Relaxed structures: VPt2

Films of VPt2 were cut with (001), (010), (100) or (110) faces. Each has the bulk's composition, and bare surfaces. The in-plane lattice was held at the bulk's, and all atoms relaxed.

The (010) surface of VPt2 (Immm), 9.5 Å film, relaxed in PBE (GPAW):
15
Lattice="8.4118 0 0 0 2.7437 0 0 0 20.6382" pbc="T T F"
Pt 1.406 1.372 6.482
Pt 7.006 1.372 6.482
V 4.206 1.372 6.666
V 0 0 8.334
Pt 2.849 0 8.422
Pt 5.563 0 8.422
Pt 1.334 1.372 10.319
V 4.206 1.372 10.319
Pt 7.078 1.372 10.319
Pt 2.849 0 12.216
Pt 5.563 0 12.216
V 0 0 12.305
V 4.206 1.372 13.972
Pt 1.406 1.372 14.156
Pt 7.006 1.372 14.156

The (100) surface of VPt2 (Immm), 9.6 Å film, relaxed in PBE (GPAW):
21
Lattice="8.4118 0 0 0 3.8256 0 0 0 21.2277" pbc="T T F"
Pt 1.338 1.913 6.577
Pt 7.074 1.913 6.577
V 4.206 1.913 6.808
V 0 0 7.704
Pt 2.847 0 7.763
Pt 5.565 0 7.763
V 4.206 1.913 9.223
Pt 1.362 1.913 9.288
Pt 7.05 1.913 9.288
V 0 0 10.614
Pt 2.862 0 10.614
Pt 5.55 0 10.614
Pt 1.362 1.913 11.94
Pt 7.05 1.913 11.94
V 4.206 1.913 12.005
V 0 0 13.524
Pt 2.847 0 13.465
Pt 5.565 0 13.465
V 4.206 1.913 14.419
Pt 1.338 1.913 14.651
Pt 7.074 1.913 14.651

The (110) surface of VPt2 (Immm), 8.9 Å film, relaxed in PBE (GPAW):
12
Lattice="4.7077 0 0 -2.3539 4.2059 0 0 0 19.683" pbc="T T F"
Pt 3.845 1.349 6.511
Pt 1.491 2.857 6.511
V 1.489 0 6.584
V 3.225 0 8.689
Pt 0.87 1.345 8.719
Pt -1.484 2.861 8.719
V 0.076 0 10.994
Pt 2.431 1.345 10.964
Pt 0.077 2.861 10.964
V 1.812 0 13.099
Pt -0.544 1.349 13.172
Pt 1.81 2.857 13.172
